Relaxed structures: RbNa2TaSe4

In RbNa2TaSe4, one Se atom in 16 was replaced by P, As or Br. All runs used one cell of 32 atoms, in which the atoms and the lattice relaxed.

RbNa2TaSe4 (I-42m), relaxed in PBEsol:
{"group": "I-42m", "cell": {"a": 7.53, "c": 8.753}, "sites": [["Na", "4d", 0, 0.5, 0.25], ["Rb", "2a", 0, 0, 0], ["Se", "8i", 0.186, 0.186, 0.3454], ["Ta", "2b", 0, 0, 0.5]]}

RbNa2TaSe4 (I-42m), relaxed in HISS:
{"group": "I-42m", "cell": {"a": 7.556, "c": 8.976}, "sites": [["Na", "4d", 0, 0.5, 0.25], ["Rb", "2a", 0, 0, 0], ["Se", "8i", 0.1844, 0.1844, 0.3493], ["Ta", "2b", 0, 0, 0.5]]}

P substituting for Se in RbNa2TaSe4 (I-42m), 1 in 16, spin-polarized, relaxed in PBEsol (doubtful: the cells may differ in a second way, such as a distortion that only some of them made, so their differences needn't come from the stated change):
32
Lattice="7.8569 -7.8569 0 6.9644 6.9644 -0.7322 -7.8488 0.0081 8.9394" pbc="T T T"
Se 9.716 -3.102 0.761
Se 4.755 1.859 0.761
Se 5.136 -5.6 0.978
Se 2.256 -2.721 0.978
Se 5.619 5.619 1.743
Se 5.909 -1.947 2.179
Na 11.077 -0.703 2.195
Na 7.154 3.22 2.195
Se 8.592 0.735 2.496
Na 7.604 -4.243 2.626
Na 3.614 -0.253 2.626
P 1.23 1.23 3.233
Rb 3.528 3.528 3.701
Ta 7.156 -0.701 3.779
Rb 3.881 -3.976 4.194
Ta -0.247 -0.247 4.276
Se 8.455 -2.303 5.035
Se 5.554 0.598 5.035
Se 1.021 -1.957 5.464
Se -1.957 1.021 5.464
Se 1.745 1.745 6.221
Se 2.242 -5.615 6.831
Na 3.386 -0.557 6.791
Na -0.557 3.386 6.791
Na -0.088 -4.022 7.238
Se 4.926 -2.931 7.183
Na -4.022 -0.088 7.238
Se -2.528 -2.528 7.48
Ta 2.962 2.962 7.909
Ta 3.478 -4.379 8.437
Rb -0.277 -0.277 8.469
Rb 0.258 -7.598 8.885

As substituting for Se in RbNa2TaSe4 (I-42m), 1 in 16, spin-polarized, relaxed in PBEsol (doubtful: the cells may differ in a second way, such as a distortion that only some of them made, so their differences needn't come from the stated change):
32
Lattice="6.86 -6.86 0 7.7312 7.7312 0.0043 -7.2928 -0.4328 9.2157" pbc="T T T"
Ta 3.917 3.917 0.04
Ta 3.482 -3.378 0.108
Se 9.656 -1.341 1.409
Se 5.519 2.796 1.409
Se 5.084 -4.508 1.475
Se 2.352 -1.776 1.475
Na 7.611 -3.286 1.944
Na 3.574 0.751 1.944
Na 10.898 1.142 2.092
Na 8.002 4.038 2.092
Se 6.106 -0.754 2.93
Se 6.481 6.481 2.963
As 1.577 1.577 4.101
Se 8.919 2.059 4.089
Rb 3.784 -3.076 4.338
Rb 4.156 4.156 4.33
Ta -0.097 -0.097 4.727
Ta 7.251 0.391 4.686
Se 1.125 -1.653 6.079
Se -1.653 1.125 6.079
Se 5.643 1.51 6.053
Se 1.51 5.643 6.053
Na -0.154 -4.155 6.608
Na -4.155 -0.154 6.608
Na 3.135 0.323 6.726
Na 0.323 3.135 6.726
Se 4.652 -2.208 7.529
Se -2.663 -2.663 7.563
Se 1.82 -5.04 8.637
Se 2.25 2.25 8.757
Rb -0.311 -0.311 8.963
Rb 6.983 0.123 8.986

As substituting for Se in RbNa2TaSe4 (I-42m), 1 in 16, spin-polarized, relaxed in HISS (doubtful: the cells may differ in a second way, such as a distortion that only some of them made, so their differences needn't come from the stated change):
32
Lattice="7.0012 -7.0012 0 7.7522 7.7522 -0.0056 -7.3798 -0.3786 9.3484" pbc="T T T"
Ta 3.928 3.928 0.041
Ta 3.543 -3.458 0.115
Se 9.779 -1.499 1.405
Se 5.503 2.778 1.405
Se 5.116 -4.617 1.481
Se 2.384 -1.885 1.481
Na 7.666 -3.39 1.914
Na 3.611 0.664 1.914
Na 11.017 0.996 2.159
Na 7.997 4.016 2.159
Se 6.185 -0.817 3.006
Se 6.477 6.477 3.05
As 1.568 1.568 4.098
Se 8.982 1.981 4.088
Rb 3.84 -3.161 4.43
Rb 4.146 4.146 4.416
Ta 7.334 0.332 4.745
Ta -0.107 -0.107 4.791
Se 1.148 -1.627 6.125
Se -1.627 1.148 6.125
Se 5.753 1.477 6.111
Se 1.477 5.753 6.111
Na -0.124 -4.149 6.723
Na -4.149 -0.124 6.723
Na 3.235 0.279 6.848
Na 0.279 3.235 6.848
Se -2.673 -2.673 7.74
Se 4.724 -2.278 7.685
Se 1.905 -5.096 8.704
Se 2.272 2.272 8.803
Rb -0.283 -0.283 9.102
Rb 7.072 0.071 9.137

Br substituting for Se in RbNa2TaSe4 (I-42m), 1 in 16, spin-polarized, relaxed in PBEsol (doubtful: the cells may differ in a second way, such as a distortion that only some of them made, so their differences needn't come from the stated change):
32
Lattice="6.9205 -6.9205 0 7.7656 7.7656 -0.0275 -7.3596 -0.4391 9.0847" pbc="T T T"
Ta 3.421 -3.5 0.105
Ta 3.843 3.843 0.1
Se 4.608 -5.07 1.478
Se 1.851 -2.313 1.478
Se 9.173 -1.935 1.474
Se 4.986 2.253 1.474
Na 6.6 -3.035 1.887
Na 3.886 -0.32 1.887
Na 11.081 0.176 1.994
Na 7.096 4.16 1.994
Br 1.328 1.328 2.937
Se 8.553 1.632 2.905
Se 5.705 -1.215 3.987
Se -1.736 -1.736 4.073
Rb 3.143 -3.777 4.302
Rb 3.63 3.63 4.365
Ta -0.056 -0.056 4.558
Ta 7.368 0.448 4.615
Se 1.636 -1.141 5.845
Se -1.141 1.636 5.845
Se 6.218 2.024 5.999
Se 2.024 6.218 5.999
Na -0.27 -3.233 6.496
Na -3.233 -0.27 6.496
Na 4.132 0.103 6.534
Na 0.103 4.132 6.534
Se 2.22 -4.701 7.481
Se 2.623 2.623 7.488
Se -2.294 -2.294 8.476
Se 5.064 -1.856 8.538
Rb 0.279 0.279 8.769
Rb -0.148 -7.068 8.855

Br substituting for Se in RbNa2TaSe4 (I-42m), 1 in 16, spin-polarized, relaxed in HISS (doubtful: the cells may differ in a second way, such as a distortion that only some of them made, so their differences needn't come from the stated change):
32
Lattice="7.0593 -7.0593 0 7.7756 7.7756 -0.0452 -7.4441 -0.3848 9.2307" pbc="T T T"
Ta 3.495 -3.564 0.111
Ta 3.855 3.855 0.068
Se 9.343 -2.04 1.431
Se 5.02 2.284 1.431
Se 4.678 -5.135 1.467
Se 1.924 -2.382 1.467
Na 6.76 -3.159 1.958
Na 3.9 -0.3 1.958
Na 11.193 0.095 2.127
Na 7.154 4.134 2.127
Br 1.346 1.346 3.023
Se 8.617 1.557 2.974
Se 5.806 -1.254 3.971
Se 5.997 5.997 4.139
Rb 3.221 -3.838 4.369
Rb 3.614 3.614 4.417
Ta -0.089 -0.089 4.639
Ta 7.438 0.379 4.678
Se 1.662 -1.201 5.852
Se -1.201 1.662 5.852
Se 6.267 1.933 6.053
Se 1.933 6.267 6.053
Na -0.251 -3.281 6.615
Na -3.281 -0.251 6.615
Na 4.109 0.057 6.646
Na 0.057 4.109 6.646
Se 2.279 -4.78 7.62
Se 2.646 2.646 7.603
Se -2.317 -2.317 8.623
Se 5.107 -1.952 8.6
Rb 0.285 0.285 8.864
Rb -0.093 -7.152 9.015
